Relaxed structures: GeSi3O8

A uniaxial stress strained GeSi3O8 along [1-100]. Positive strain is tensile. The atoms and the rest of the lattice relaxed, so that the only stress is the imposed one.

GeSi3O8 (P3), unstable to distortion according to a learned potential, relaxed in PBE (CP2K):
{"group": "P3", "cell": {"a": 5.094, "c": 8.801}, "sites": [["Ge", "1b", "1/3", "2/3", 0.0604], ["O", "1b", "1/3", "2/3", 0.258], ["O", "1c", "2/3", "1/3", 0.7485], ["O", "3d", 0.0003, 0.5854, 0.5037], ["O", "3d", 0.3837, 0.0147, 0.9946], ["Si", "1b", "1/3", "2/3", 0.4414], ["Si", "1c", "2/3", "1/3", 0.5647], ["Si", "1c", "2/3", "1/3", 0.932]]}

GeSi3O8 (P3), -1.5% uniaxial strain along [1-100], relaxed in PBEsol (VASP):
12
Lattice="4.3306 0.003 -2.5377 -4.3309 -0.003 -2.5382 0.0061 8.7704 0.0001" pbc="T T T"
O -1.769 4.427 -3.999
O 1.769 4.397 -4.001
O 2.693 8.703 -3.482
O 0.066 8.728 -3.203
Ge -1.447 0.536 -2.56
Si 1.457 8.176 -2.562
O -1.447 2.255 -2.532
Si -1.449 3.864 -2.514
Si 1.45 4.955 -2.514
O 1.453 6.567 -2.533
O -0.001 4.415 -2.046
O 1.601 8.756 -1.047

GeSi3O8 (P3), -4.5% uniaxial strain along [1-100], other dimensions held, relaxed in PBEsol (VASP):
12
Lattice="4.1989 0 -2.5384 -4.1989 0 -2.5384 0 8.7574 0" pbc="T T T"
O -1.667 4.439 -3.834
O 1.651 4.377 -3.835
O 0.061 8.702 -3.471
Ge -1.401 0.55 -2.735
Si 1.417 8.154 -2.742
O 1.382 6.584 -2.36
O -1.4 2.229 -2.332
Si -1.424 3.846 -2.341
Si 1.408 4.965 -2.342
O -0.009 4.411 -1.8
O 1.561 0.299 -1.391
O -1.578 8.367 -1.279

GeSi3O8 (P3), -4.5% uniaxial strain along [1-100], other dimensions held, relaxed in PBE (CP2K):
12
Lattice="4.2157 0 -2.5486 -4.2157 0 -2.5486 0 8.7952 0" pbc="T T T"
O -1.696 4.389 -3.889
O 1.637 4.448 -3.889
O 0.082 8.735 -3.482
Ge -1.395 0.554 -2.733
Si 1.44 8.183 -2.742
Si -1.448 3.864 -2.365
Si 1.405 4.989 -2.368
O -1.416 2.24 -2.263
O 1.418 6.616 -2.316
O -0.033 4.459 -1.841
O 1.58 0.334 -1.41
O -1.574 8.357 -1.286
